Relaxed structures: TiC

One point defect at a time was put into TiC: C vacancy; Ti vacancy. The perfect cell has 32 atoms. Its lattice was held, and the atoms relaxed.

TiC (P63/mmc), relaxed in r2SCAN (VASP):
{"group": "P6_3/mmc", "cell": {"a": 3.609, "c": 4.289}, "sites": [["C", "2d", "1/3", "2/3", 0.75], ["Ti", "2c", "1/3", "2/3", 0.25]]}

A neutral C vacancy in TiC (P63/mmc), 32-atom cell, relaxed in r2SCAN (VASP):
{"group": "P-6m2", "cell": {"a": 7.218, "c": 8.579}, "sites": [["C", "1b", 0, 0, 0.5], ["C", "2i", "2/3", "1/3", 0.249], ["C", "3j", 0.006, 0.503, 0], ["C", "3k", 0.0013, 0.5007, 0.5], ["C", "6n", 0.1641, 0.3283, 0.2476], ["Ti", "1e", "2/3", "1/3", 0], ["Ti", "1f", "2/3", "1/3", 0.5], ["Ti", "2g", 0, 0, 0.2614], ["Ti", "3j", 0.1689, 0.3378, 0], ["Ti", "3k", 0.169, 0.3381, 0.5], ["Ti", "6n", 0.5005, 0.001, 0.25]]}

A neutral C vacancy in TiC (P63/mmc), 32-atom cell, relaxed in PBEsol (Quantum ESPRESSO):
{"group": "P-6m2", "cell": {"a": 7.163, "c": 8.498}, "sites": [["C", "1b", 0, 0, 0.5], ["C", "2i", "2/3", "1/3", 0.2492], ["C", "3j", 0.0056, 0.5028, 0], ["C", "3k", 0.001, 0.5005, 0.5], ["C", "6n", 0.1645, 0.3289, 0.248], ["Ti", "1e", "2/3", "1/3", 0], ["Ti", "1f", "2/3", "1/3", 0.5], ["Ti", "2g", 0, 0, 0.2601], ["Ti", "3j", 0.1684, 0.3369, 0], ["Ti", "3k", 0.1688, 0.3377, 0.5], ["Ti", "6n", 0.5004, 0.0009, 0.2499]]}

A neutral Ti vacancy in TiC (P63/mmc), 32-atom cell, relaxed in r2SCAN (VASP):
{"group": "P-6m2", "cell": {"a": 7.218, "c": 8.579}, "sites": [["C", "1e", "2/3", "1/3", 0], ["C", "1f", "2/3", "1/3", 0.5], ["C", "2g", 0, 0, 0.2596], ["C", "3j", 0.1766, 0.3531, 0], ["C", "3k", 0.1679, 0.3358, 0.5], ["C", "6n", 0.501, 0.0019, 0.2503], ["Ti", "1b", 0, 0, 0.5], ["Ti", "2i", "2/3", "1/3", 0.2515], ["Ti", "3j", 0.5008, 0.0017, 0], ["Ti", "3k", 0.0029, 0.5014, 0.5], ["Ti", "6n", 0.1641, 0.3282, 0.2441]]}

A neutral Ti vacancy in TiC (P63/mmc), 32-atom cell, relaxed in PBEsol (Quantum ESPRESSO):
{"group": "P-6m2", "cell": {"a": 7.163, "c": 8.498}, "sites": [["C", "1e", "2/3", "1/3", 0], ["C", "1f", "2/3", "1/3", 0.5], ["C", "2g", 0, 0, 0.2581], ["C", "3j", 0.1753, 0.3507, 0], ["C", "3k", 0.1677, 0.3354, 0.5], ["C", "6n", 0.5007, 0.0015, 0.2502], ["Ti", "1b", 0, 0, 0.5], ["Ti", "2i", "2/3", "1/3", 0.2515], ["Ti", "3j", 0.5011, 0.0023, 0], ["Ti", "3k", 0.0025, 0.5012, 0.5], ["Ti", "6n", 0.1644, 0.3288, 0.2449]]}
